Relaxed structures: Al2MnNi

Superlattices of Al2MnNi and In2MnNi were built with (001) interfaces. Each has n planes of Al and then n of In, and n was varied. Each stands free: its atoms and lattice relaxed, so the two kinds of layer share one in-plane lattice. The two pure crystals are given unstrained, in the same structure.

AlInMnNi (P4mm), 3 + 3 superlattice, spin-polarized, relaxed in PBE (VASP):
{"group": "P4mm", "cell": {"a": 2.93, "c": 20.398}, "sites": [["Al", "1a", 0, 0, 0.0596], ["Al", "1a", 0, 0, 0.7645], ["Al", "1a", 0, 0, 0.9192], ["In", "1a", 0, 0, 0.2365], ["In", "1a", 0, 0, 0.411], ["In", "1a", 0, 0, 0.608], ["Mn", "1b", 0.5, 0.5, 0.1387], ["Mn", "1b", 0.5, 0.5, 0.5093], ["Mn", "1b", 0.5, 0.5, 0.8423], ["Ni", "1b", 0.5, 0.5, 0.3239], ["Ni", "1b", 0.5, 0.5, 0.6982], ["Ni", "1b", 0.5, 0.5, 0.9888]]}

AlInMnNi (P4/mmm), 4 + 4 superlattice, spin-polarized, relaxed in PBE (VASP):
{"group": "P4/mmm", "cell": {"a": 2.928, "c": 27.227}, "sites": [["Al", "2g", 0, 0, 0.3365], ["Al", "2g", 0, 0, 0.442], ["In", "2g", 0, 0, 0.0736], ["In", "2g", 0, 0, 0.2044], ["Mn", "1c", 0.5, 0.5, 0], ["Mn", "1d", 0.5, 0.5, 0.5], ["Mn", "2h", 0.5, 0.5, 0.2773], ["Ni", "2h", 0.5, 0.5, 0.1389], ["Ni", "2h", 0.5, 0.5, 0.3896]]}
